Tetragonal Ca4Cd3CuO8 from first principles

This crystal was built from CaCuO2 (P4/mmm) by replacing 75% of the Cu by Cd in an ordered pattern.

r2SCAN: meta-GGA DFT (VASP), gave the structure
PBEsol: plane-wave DFT (Quantum ESPRESSO), relaxed for itself
MACE-MPA-0: machine-learned potential, relaxed for itself

Computing times, on virtual CPUs of a shared AMD EPYC server
Method | k-points | One run
r2SCAN (VASP) | 7×7×7 | not given
PBEsol (Quantum ESPRESSO) | 7×7×7 | 3.8 min on 8 CPUs
MACE-MPA-0 | n/a | under 1 s on 1 CPU
PBEsol+DMFT (w2dynamics) | 6×6×6 | not given
One run is the wall time to compute the 16-atom cell from scratch, at fixed geometry with those k-points, plus any analysis of its bands, orbitals and charges, which differs between methods. DMFT's k-points and times are for primitive cells, which can have fewer atoms, and one run covers its bands and all the iterations of its loop.

A machine-learned potential finds that this structure, once disturbed, distorts and gains at least 125 meV per atom. The density of states is a broadened average over interpolated bands, and can be 20% or more from the value at the Fermi level itself.

Property | r2SCAN | PBEsol | MACE-MPA-0
Formation energy (eV/atom) | −1.923 | −1.762 | −1.854
Volume per atom (Å³) | 13.72 | 13.45 | 13.97
Density of states within 0.4 eV of E_F (states/eV per atom) | 0.17 | 0.17 | n/a

It has no band gap in r2SCAN, and the states at the Fermi level are mainly Cu d and O p. The hybrid HSE06 in the program VASP has no result, as it failed a test of convergence. Dynamical mean-field theory (PBEsol+DMFT in w2dynamics; U = 9.4 eV and J = 0.98 eV on Cu d; a static U of 8 eV on O p) describes the paramagnet at 600 K. Such results depend on U and J, and a gap is typically 0.6 eV off. The paramagnet is an insulator, whose states are 34% Cu d just below the gap and 1% just above. It has a gap of about 0.6 eV and unscreened d moments of up to 0.8 μB.

At 0 K, MACE-MPA-0 finds it unstable, with imaginary vibration at the zone centre (down to 137i cm⁻¹).

The crystal is tetragonal (I4/mmm). Its primitive cell in POSCAR format:
Ca4Cd3CuO8
1.0
-4.1758 -4.1758 -3.1476
4.1758 4.1758 -3.1476
4.1758 -4.1758 -3.1476
O Ca Cd Cu
8 4 3 1
Direct
0.7472 0 0.7528
0.734 0.5 0.266
0.2528 0 0.2472
0.266 0.5 0.734
0.5 0.734 0.266
0.5 0.266 0.734
0 0.7472 0.7528
0 0.2528 0.2472
0 0 0
0 0.5 0.5
0.5 0 0.5
0.5 0.5 0
0.5 0 0
0 0 0.5
0 0.5 0
0.5 0.5 0.5